Relaxed structures: InVO4

In InVO4, a fraction x of the In atoms was replaced by Ga. Every composition used one cell of 12 atoms with 2 of these sites, and the atoms and the lattice relaxed.

InGaV2O8 (C2/m), relaxed in LDA (GPAW):
{"group": "C2/m", "cell": {"a": 8.246, "b": 5.596, "c": 6.276, "beta": 90.08}, "sites": [["Ga", "2c", 0, 0, 0.5], ["In", "2a", 0, 0, 0], ["O", "4i", 0.2366, 0, 0.4631], ["O", "4i", 0.2446, 0.5, 0.9602], ["O", "8j", 0.021, 0.2385, 0.7334], ["V", "4i", 0.1392, 0.5, 0.7389]]}

GaVO4 (Cmcm), relaxed in LDA (GPAW):
{"group": "Cmcm", "cell": {"a": 5.54, "b": 8.119, "c": 5.983}, "sites": [["Ga", "4a", 0, 0, 0], ["O", "8f", 0, 0.2419, 0.5299], ["O", "8g", 0.2351, 0.0189, 0.25], ["V", "4c", 0, 0.36, 0.75]]}
